Relaxed structures: CdAl2Se4

In CdAl2Se4, every Se atom was replaced by S or Te. Each began in the structure of CdAl2Se4, and the atoms and the lattice relaxed within its symmetry.

CdAl2Se4 (Fd-3m), relaxed in SCAN (VASP):
{"group": "Fd-3m", "origin": 2, "cell": {"a": 10.843}, "sites": [["Al", "16d", 0, 0, 0.5], ["Cd", "8a", 0.125, 0.125, 0.125], ["Se", "32e", 0.0137, 0.0137, 0.7363]]}

CdAl2Te4 (Fd-3m), relaxed in SCAN (VASP):
{"group": "Fd-3m", "origin": 2, "cell": {"a": 11.775}, "sites": [["Al", "16d", 0, 0, 0.5], ["Cd", "8a", 0.125, 0.125, 0.125], ["Te", "32e", 0.0124, 0.0124, 0.7376]]}

CdAl2S4 (Fd-3m), held on the lattice of CdAl2Se4, relaxed in PBE (VASP):
{"group": "Fd-3m", "origin": 2, "cell": {"a": 10.964}, "sites": [["Al", "16d", 0, 0, 0.5], ["Cd", "8a", 0.125, 0.125, 0.125], ["S", "32e", 0.0165, 0.0165, 0.7335]]}
